Relaxed structures: Tl3As5O9

Sheets with different numbers of (0001) layers were taken from layered Tl3As5O9, stacked as in the bulk. Each sheet stands free in vacuum, and its atoms and in-plane lattice relaxed.

Tl3As5O9 (P31m), relaxed in rev-vdW-DF2 (VASP):
{"group": "P31m", "cell": {"a": 8.405, "c": 5.423}, "sites": [["As", "2b", "1/3", "2/3", 0.4603], ["As", "3c", 0, 0.7566, 0.5006], ["O", "3c", 0, 0.6896, 0.2021], ["O", "6d", 0.1935, 0.7329, 0.6426], ["Tl", "3c", 0, 0.3933, 0.0025]]}

A sheet of Tl3As5O9 (P31m), 1 layer, unstable to distortion according to a learned potential, relaxed in rev-vdW-DF2 (VASP):
17
Lattice="8.2471 0 0 -4.1235 7.1422 0 0 0 16.8238" pbc="T T F"
Tl 5.124 0 7.033
Tl 1.561 2.705 7.033
Tl -2.562 4.438 7.033
O 2.697 0 7.767
O -1.348 2.336 7.767
O 2.775 4.807 7.767
As 4.124 2.381 9.279
As 0 4.761 9.279
As 2.01 0 9.418
As -1.005 1.741 9.418
As 3.119 5.402 9.418
O 2.888 1.427 10.17
O 5.567 1.788 10.17
O -0.208 3.215 10.17
O 3.916 3.927 10.17
O 1.443 5.355 10.17
O -1.235 5.715 10.17

A sheet of Tl3As5O9 (P31m), 2 layers, relaxed in rev-vdW-DF2 (VASP):
34
Lattice="8.2276 0 0 -4.1138 7.1253 0 0 0 22.6301" pbc="T T F"
Tl 5.13 0 6.996
Tl 1.549 2.682 6.996
Tl -2.565 4.443 6.996
O 2.709 0 7.862
O -1.354 2.346 7.862
O 2.759 4.779 7.862
As 4.114 2.375 9.326
As 0 4.75 9.326
As 1.999 0 9.489
As -1 1.731 9.489
As 3.114 5.394 9.489
O 2.906 1.413 10.262
O 5.551 1.81 10.262
O -0.229 3.223 10.262
O 3.885 3.903 10.262
O 1.437 5.316 10.262
O -1.208 5.712 10.262
Tl 5.107 0 12.76
Tl 1.56 2.702 12.76
Tl -2.554 4.423 12.76
O 2.512 0 13.513
O -1.256 2.175 13.513
O 2.858 4.95 13.513
As 4.114 2.375 15.005
As 0 4.75 15.005
As 1.972 0 15.198
As -0.986 1.707 15.198
As 3.128 5.418 15.198
O 2.883 1.426 15.913
O 5.551 1.783 15.913
O -0.206 3.209 15.913
O 3.907 3.916 15.913
O 1.438 5.342 15.913
O -1.231 5.699 15.913
